Crystal record: GeSb2Se2Te2 (Cm)

The starting structure is that of GeSb2Te4 (R3m), with 1/2 of the Te replaced by Se in one ordered arrangement.

We optimised the atoms and lattice with plane-wave rVV10 in our DFT code, keeping the symmetry. We then ran the hybrid HSE06 (VASP) and r2SCAN+rVV10 (our DFT code) on the result.

Computing times, on virtual CPUs of a shared Intel Xeon (Granite Rapids) server
Method | k-points | One run
rVV10 (our DFT code) | 6×3×6 | 1.8 min on 6 CPUs
r2SCAN+rVV10 (our DFT code) | 6×3×6 | 4.7 min on 2 CPUs
HSE06 (VASP) | 3×2×3 | not given
One run is the wall time to compute the 14-atom cell from scratch, at fixed geometry with those k-points, plus any analysis of its bands, orbitals and charges, which differs between methods.

The HSE06 k-mesh misses a band edge, which was reached by a step of 0.18 eV along the rVV10 bands. Spin-orbit coupling is left out of the properties listed below, though the crystal holds Sb and Te. The geometry comes from the rVV10 functional, which tends to make lattice constants too large, by up to about 3%.

The crystal is monoclinic (Cm). Its primitive cell in fractional coordinates:
a, b, c = 4.221, 7.306, 13.828 Å; α, β, γ = 94.99°, 98.78°, 90°
Ge 0.8484 0.2807 0.6968
Ge 0.349 0.7813 0.6979
Se 0.303 0.4307 0.6061
Se 0.2032 0.0694 0.4064
Se 0.8036 0.934 0.6073
Se 0.9329 0.6452 0.8658
Sb 0.6451 0.2113 0.2903
Sb 0.4893 0.5054 0.9786
Sb 0.151 0.7256 0.302
Sb 0.9969 0.997 0.9938
Te 0.0669 0.3573 0.1338
Te 0.4288 0.1411 0.8575
Te 0.713 0.5687 0.4261
Te 0.5688 0.8523 0.1376

Property | Method and value
Band gap (eV) | HSE06 gives 0.27, r2SCAN+rVV10 gives 0.22
Formation energy (eV/atom) | rVV10 gives −0.155
Volume per atom (Å³) | rVV10 gives 29.99